Relaxed structures: Ni2AuSn2

In Ni2AuSn2, every Au atom was replaced by Cu, Pd, Ag or In. Each began in the structure of Ni2AuSn2, and the atoms and the lattice relaxed within its symmetry.

Ni2AuSn2 (P3m1), relaxed in PBEsol (VASP):
{"group": "P3m1", "cell": {"a": 4.27, "c": 5.277}, "sites": [["Au", "1b", "1/3", "2/3", 0.0152], ["Ni", "1b", "1/3", "2/3", 0.5138], ["Ni", "1c", "2/3", "1/3", 0.7601], ["Sn", "1a", 0, 0, 0.6924], ["Sn", "1c", "2/3", "1/3", 0.2685]]}

Ni2AuSn2 (P3m1), relaxed in OFR2 (VASP):
{"group": "P3m1", "cell": {"a": 4.272, "c": 5.282}, "sites": [["Au", "1b", "1/3", "2/3", 0.0161], ["Ni", "1b", "1/3", "2/3", 0.5138], ["Ni", "1c", "2/3", "1/3", 0.7599], ["Sn", "1a", 0, 0, 0.6916], ["Sn", "1c", "2/3", "1/3", 0.2687]]}

Ni2CuSn2 (P3m1), relaxed in PBEsol (VASP):
{"group": "P3m1", "cell": {"a": 4.185, "c": 5.112}, "sites": [["Cu", "1b", "1/3", "2/3", 0.0039], ["Ni", "1b", "1/3", "2/3", 0.5039], ["Ni", "1c", "2/3", "1/3", 0.7693], ["Sn", "1a", 0, 0, 0.7105], ["Sn", "1c", "2/3", "1/3", 0.2624]]}

Ni2CuSn2 (P3m1), relaxed in OFR2 (VASP):
{"group": "P3m1", "cell": {"a": 4.184, "c": 5.115}, "sites": [["Cu", "1b", "1/3", "2/3", 0.0044], ["Ni", "1b", "1/3", "2/3", 0.5028], ["Ni", "1c", "2/3", "1/3", 0.7704], ["Sn", "1a", 0, 0, 0.7096], ["Sn", "1c", "2/3", "1/3", 0.2628]]}

Ni2PdSn2 (P3m1), relaxed in PBEsol (VASP):
{"group": "P3m1", "cell": {"a": 4.208, "c": 5.232}, "sites": [["Ni", "1b", "1/3", "2/3", 0.5087], ["Ni", "1c", "2/3", "1/3", 0.7501], ["Pd", "1b", "1/3", "2/3", 0.0094], ["Sn", "1a", 0, 0, 0.724], ["Sn", "1c", "2/3", "1/3", 0.2579]]}

Ni2PdSn2 (P3m1), relaxed in OFR2 (VASP):
{"group": "P3m1", "cell": {"a": 4.21, "c": 5.238}, "sites": [["Ni", "1b", "1/3", "2/3", 0.5088], ["Ni", "1c", "2/3", "1/3", 0.7499], ["Pd", "1b", "1/3", "2/3", 0.0103], ["Sn", "1a", 0, 0, 0.7231], ["Sn", "1c", "2/3", "1/3", 0.2579]]}

Ni2AgSn2 (P3m1), relaxed in r2SCAN (VASP):
{"group": "P3m1", "cell": {"a": 4.274, "c": 5.359}, "sites": [["Ag", "1b", "1/3", "2/3", 0.0124], ["Ni", "1b", "1/3", "2/3", 0.5112], ["Ni", "1c", "2/3", "1/3", 0.767], ["Sn", "1a", 0, 0, 0.6843], ["Sn", "1c", "2/3", "1/3", 0.2751]]}

Ni2AgSn2 (P3m1), relaxed in OFR2 (VASP):
{"group": "P3m1", "cell": {"a": 4.253, "c": 5.323}, "sites": [["Ag", "1b", "1/3", "2/3", 0.0122], ["Ni", "1b", "1/3", "2/3", 0.5106], ["Ni", "1c", "2/3", "1/3", 0.7676], ["Sn", "1a", 0, 0, 0.6858], ["Sn", "1c", "2/3", "1/3", 0.2738]]}

Ni2InSn2 (P3m1), relaxed in PBEsol (VASP):
{"group": "P3m1", "cell": {"a": 4.389, "c": 5.347}, "sites": [["In", "1b", "1/3", "2/3", 0.9987], ["Ni", "1b", "1/3", "2/3", 0.4937], ["Ni", "1c", "2/3", "1/3", 0.7982], ["Sn", "1a", 0, 0, 0.6608], ["Sn", "1c", "2/3", "1/3", 0.2985]]}

Ni2InSn2 (P3m1), relaxed in OFR2 (VASP):
{"group": "P3m1", "cell": {"a": 4.378, "c": 5.364}, "sites": [["In", "1b", "1/3", "2/3", 0.997], ["Ni", "1b", "1/3", "2/3", 0.4889], ["Ni", "1c", "2/3", "1/3", 0.8033], ["Sn", "1a", 0, 0, 0.6607], ["Sn", "1c", "2/3", "1/3", 0.3001]]}

Ni2CuSn2 (P3m1), held on the lattice of Ni2AuSn2, relaxed in r2SCAN (VASP):
{"group": "P3m1", "cell": {"a": 4.29, "c": 5.315}, "sites": [["Cu", "1b", "1/3", "2/3", 0.0041], ["Ni", "1b", "1/3", "2/3", 0.5054], ["Ni", "1c", "2/3", "1/3", 0.7708], ["Sn", "1a", 0, 0, 0.7062], ["Sn", "1c", "2/3", "1/3", 0.2636]]}

Ni2CuSn2 (P3m1), held on the lattice of Ni2AuSn2, relaxed in PBEsol (VASP):
{"group": "P3m1", "cell": {"a": 4.27, "c": 5.277}, "sites": [["Cu", "1b", "1/3", "2/3", 0.0037], ["Ni", "1b", "1/3", "2/3", 0.5064], ["Ni", "1c", "2/3", "1/3", 0.7693], ["Sn", "1a", 0, 0, 0.7081], ["Sn", "1c", "2/3", "1/3", 0.2625]]}

Ni2CuSn2 (P3m1), held on the lattice of Ni2AuSn2, relaxed in OFR2 (VASP):
{"group": "P3m1", "cell": {"a": 4.271, "c": 5.283}, "sites": [["Cu", "1b", "1/3", "2/3", 0.004], ["Ni", "1b", "1/3", "2/3", 0.5048], ["Ni", "1c", "2/3", "1/3", 0.7708], ["Sn", "1a", 0, 0, 0.7073], ["Sn", "1c", "2/3", "1/3", 0.2631]]}
